Relaxed structures: MgZrGa6

In MgZrGa6, one Ga atom in 24 (site 2 of 2) was replaced by Cd or Hg. All runs used one cell of 32 atoms, in which the atoms and the lattice relaxed.

MgZrGa6 (P4/mmm), relaxed in HSE06:
{"group": "P4/mmm", "cell": {"a": 5.886, "c": 4.029}, "sites": [["Ga", "2f", 0, 0.5, 0], ["Ga", "4k", 0.2477, 0.2477, 0.5], ["Mg", "1a", 0, 0, 0], ["Zr", "1c", 0.5, 0.5, 0]]}

Cd substituting for Ga (site 2 of 2) in MgZrGa6 (P4/mmm), 1 in 24, relaxed in r2SCAN:
{"group": "Imm2", "cell": {"a": 8.258, "b": 16.172, "c": 8.322}, "sites": [["Cd", "2a", 0, 0, 0.24], ["Ga", "2a", 0, 0, 0.7507], ["Ga", "2b", 0, 0.5, 0.248], ["Ga", "2b", 0, 0.5, 0.7536], ["Ga", "4c", 0.2494, 0, 0.9936], ["Ga", "4c", 0.2496, 0.5, 0.998], ["Ga", "4d", 0, 0.2497, 0.2484], ["Ga", "4d", 0, 0.2519, 0.7556], ["Ga", "8e", 0.2455, 0.2497, 0.0017], ["Ga", "8e", 0.248, 0.3743, 0.2504], ["Ga", "8e", 0.2497, 0.1267, 0.251], ["Mg", "4d", 0, 0.1267, 0.9927], ["Mg", "4d", 0, 0.3762, 0.0005], ["Zr", "4d", 0, 0.1291, 0.5076], ["Zr", "4d", 0, 0.3749, 0.5013]]}

Cd substituting for Ga (site 2 of 2) in MgZrGa6 (P4/mmm), 1 in 24, relaxed in PBEsol:
{"group": "Imm2", "cell": {"a": 8.239, "b": 16.074, "c": 8.292}, "sites": [["Cd", "2a", 0, 0, 0.2403], ["Ga", "2a", 0, 0, 0.7495], ["Ga", "2b", 0, 0.5, 0.2491], ["Ga", "2b", 0, 0.5, 0.752], ["Ga", "4c", 0.2489, 0, 0.4986], ["Ga", "4c", 0.2495, 0.5, 0.4944], ["Ga", "4d", 0, 0.2499, 0.2492], ["Ga", "4d", 0, 0.2517, 0.7545], ["Ga", "8e", 0.2466, 0.2497, 0.0017], ["Ga", "8e", 0.2482, 0.3742, 0.2504], ["Ga", "8e", 0.2495, 0.1267, 0.2509], ["Mg", "4d", 0, 0.1266, 0.9934], ["Mg", "4d", 0, 0.3763, 0.0002], ["Zr", "4d", 0, 0.1291, 0.5068], ["Zr", "4d", 0, 0.3748, 0.5014]]}

Cd substituting for Ga (site 2 of 2) in MgZrGa6 (P4/mmm), 1 in 24, relaxed in HSE06:
{"group": "Imm2", "cell": {"a": 8.301, "b": 16.23, "c": 8.366}, "sites": [["Cd", "2a", 0, 0, 0.7596], ["Ga", "2a", 0, 0, 0.2505], ["Ga", "2b", 0, 0.5, 0.2477], ["Ga", "2b", 0, 0.5, 0.7505], ["Ga", "4c", 0.2492, 0, 0.502], ["Ga", "4c", 0.2492, 0.5, 0.506], ["Ga", "4d", 0, 0.2498, 0.7499], ["Ga", "4d", 0, 0.2517, 0.2459], ["Ga", "8e", 0.2468, 0.2498, 0.9985], ["Ga", "8e", 0.2483, 0.3742, 0.7495], ["Ga", "8e", 0.2499, 0.1266, 0.7492], ["Mg", "4d", 0, 0.1268, 0.0068], ["Mg", "4d", 0, 0.3761, 0.9995], ["Zr", "4d", 0, 0.1291, 0.4927], ["Zr", "4d", 0, 0.3749, 0.4987]]}

Hg substituting for Ga (site 2 of 2) in MgZrGa6 (P4/mmm), 1 in 24, relaxed in r2SCAN:
{"group": "Imm2", "cell": {"a": 8.28, "b": 16.159, "c": 8.323}, "sites": [["Ga", "2a", 0, 0, 0.7494], ["Ga", "2b", 0, 0.5, 0.247], ["Ga", "2b", 0, 0.5, 0.7542], ["Ga", "4c", 0.2479, 0.5, 0.4895], ["Ga", "4c", 0.2484, 0.5, 0.9988], ["Ga", "4d", 0, 0.2496, 0.2486], ["Ga", "4d", 0, 0.2508, 0.7564], ["Ga", "8e", 0.2457, 0.2496, 0.0019], ["Ga", "8e", 0.2481, 0.3725, 0.7525], ["Ga", "8e", 0.2488, 0.374, 0.2507], ["Hg", "2a", 0, 0, 0.2336], ["Mg", "4d", 0, 0.1259, 0.9952], ["Mg", "4d", 0, 0.3757, 0.0018], ["Zr", "4d", 0, 0.1284, 0.5055], ["Zr", "4d", 0, 0.3746, 0.502]]}

Hg substituting for Ga (site 2 of 2) in MgZrGa6 (P4/mmm), 1 in 24, relaxed in PBEsol:
{"group": "Imm2", "cell": {"a": 8.259, "b": 16.07, "c": 8.289}, "sites": [["Ga", "2a", 0, 0, 0.2514], ["Ga", "2b", 0, 0.5, 0.2476], ["Ga", "2b", 0, 0.5, 0.7521], ["Ga", "4c", 0.2471, 0.5, 0.509], ["Ga", "4c", 0.2499, 0.5, 0.0007], ["Ga", "4d", 0, 0.2498, 0.7506], ["Ga", "4d", 0, 0.2508, 0.2448], ["Ga", "8e", 0.2468, 0.2496, 0.9982], ["Ga", "8e", 0.2484, 0.3727, 0.2479], ["Ga", "8e", 0.2489, 0.3738, 0.7493], ["Hg", "2a", 0, 0, 0.7652], ["Mg", "4d", 0, 0.1259, 0.0044], ["Mg", "4d", 0, 0.3758, 0.9986], ["Zr", "4d", 0, 0.1283, 0.4947], ["Zr", "4d", 0, 0.3746, 0.4982]]}

Hg substituting for Ga (site 2 of 2) in MgZrGa6 (P4/mmm), 1 in 24, relaxed in r2SCAN+SOC:
{"group": "Imm2", "cell": {"a": 8.275, "b": 16.163, "c": 8.312}, "sites": [["Ga", "2a", 0, 0, 0.7492], ["Ga", "2b", 0, 0.5, 0.247], ["Ga", "2b", 0, 0.5, 0.7541], ["Ga", "4c", 0.248, 0.5, 0.49], ["Ga", "4c", 0.2486, 0.5, 0.9987], ["Ga", "4d", 0, 0.2497, 0.2485], ["Ga", "4d", 0, 0.2507, 0.7565], ["Ga", "8e", 0.2457, 0.2496, 0.0018], ["Ga", "8e", 0.2483, 0.3728, 0.7524], ["Ga", "8e", 0.2489, 0.374, 0.2508], ["Hg", "2a", 0, 0, 0.233], ["Mg", "4d", 0, 0.1258, 0.9957], ["Mg", "4d", 0, 0.3757, 0.0019], ["Zr", "4d", 0, 0.1282, 0.5052], ["Zr", "4d", 0, 0.3746, 0.502]]}

Hg substituting for Ga (site 2 of 2) in MgZrGa6 (P4/mmm), 1 in 24, relaxed in HSE06:
{"group": "Imm2", "cell": {"a": 8.321, "b": 16.215, "c": 8.363}, "sites": [["Ga", "2a", 0, 0, 0.7482], ["Ga", "2b", 0, 0.5, 0.2483], ["Ga", "2b", 0, 0.5, 0.7527], ["Ga", "4c", 0.247, 0.5, 0.4907], ["Ga", "4c", 0.2499, 0.5, 0.9984], ["Ga", "4d", 0, 0.2498, 0.2501], ["Ga", "4d", 0, 0.2507, 0.7549], ["Ga", "8e", 0.2471, 0.2496, 0.0018], ["Ga", "8e", 0.2483, 0.3727, 0.7521], ["Ga", "8e", 0.249, 0.374, 0.2508], ["Hg", "2a", 0, 0, 0.2347], ["Mg", "4d", 0, 0.1259, 0.9958], ["Mg", "4d", 0, 0.3756, 0.0015], ["Zr", "4d", 0, 0.1284, 0.5054], ["Zr", "4d", 0, 0.3747, 0.502]]}
